AuIrS2 (R-3m)

The starting structure is a calculated one from the Open Quantum Materials Database.

How was it computed?
Structure relaxed by HSE06 in the program VASP. Also run on that structure: SCAN (GPAW). Relaxed separately: r2SCAN (VASP) and the machine-learned potential PET-OMat-S.

Computing times, on virtual CPUs of a shared Intel Xeon server
Method | k-points | One run
HSE06 (VASP) | 6×6×6 | not given
r2SCAN (VASP) | 9×9×9 | not given
SCAN (GPAW) | 9×9×9 | 9 min on 2 CPUs
TPSSh (VASP) | 5×5×5 | not given
PET-OMat-S | n/a | under 1 s on 1 CPU
One run is the wall time to compute the 4-atom cell from scratch, at fixed geometry with those k-points, plus any analysis of its bands, orbitals and charges, which differs between methods. Semilocal runs correct the energies, forces and stresses of HSE06 (VASP) for a coarse k-mesh, and a single run's time leaves them out.

Spin-orbit coupling is left out of the properties listed below, though the crystal holds Ir. The formation energy's elemental references include the S8 molecule.

Where are the atoms?
data_AuIrS2
_symmetry_space_group_name_H-M 'R-3m'
_symmetry_Int_Tables_number 166
_cell_length_a 3.591
_cell_length_b 3.591
_cell_length_c 20.673
_cell_angle_alpha 90
_cell_angle_beta 90
_cell_angle_gamma 120
loop_
_atom_site_label
_atom_site_fract_x
_atom_site_fract_y
_atom_site_fract_z
S1 0 0 0.1114
Ir1 0 0 0.5
Au1 0 0 0

Ir has 6 S at 2.37 Å.

What does the calculation predict?
Property | Method and value
Band gap (eV) | HSE06 gives 2.11, r2SCAN gives 1.26, SCAN gives 1.40
Formation energy (eV/atom) | HSE06 gives −0.493, r2SCAN gives −0.442, PET-OMat-S gives −0.341
Volume per atom (Å³) | HSE06 gives 19.23, r2SCAN gives 19.28, PET-OMat-S gives 19.64
Bulk modulus (GPa) | PET-OMat-S gives 113
Harmonic-mean electron mass (m_e) | r2SCAN gives 0.383
Harmonic-mean hole mass (m_e) | r2SCAN gives 0.60
Shear modulus (GPa) | PET-OMat-S gives 35
Debye temperature from elasticity (K) | PET-OMat-S gives 239
Highest TO phonon at Γ (cm⁻¹) | PET-OMat-S gives 434

In HSE06 the gap is indirect; the valence edge is mainly Ir d and S p.

What is known of its stability?
At 0 K, PBEsol in the program Quantum ESPRESSO finds no imaginary vibration at the zone centre.